Relaxed structures: YCo5

In YCo5, a fraction x of the Co atoms was replaced by Ir. Every composition used one cell of 6 atoms with 5 of these sites, and the atoms and the lattice relaxed.

YCo2Ir3 (Cmmm), relaxed in PBEsol (VASP):
{"group": "Cmmm", "cell": {"a": 4.894, "b": 9.007, "c": 4.134}, "sites": [["Co", "4f", 0.25, 0.25, 0.5], ["Ir", "2c", 0, 0.5, 0.5], ["Ir", "4i", 0, 0.3109, 0], ["Y", "2a", 0, 0, 0]]}

YIr5 (P6/mmm), unstable to distortion according to a learned potential, relaxed in PBEsol (VASP):
{"group": "P6/mmm", "cell": {"a": 5.228, "c": 4.304}, "sites": [["Ir", "2c", "1/3", "2/3", 0], ["Ir", "3g", 0, 0.5, 0.5], ["Y", "1a", 0, 0, 0]]}
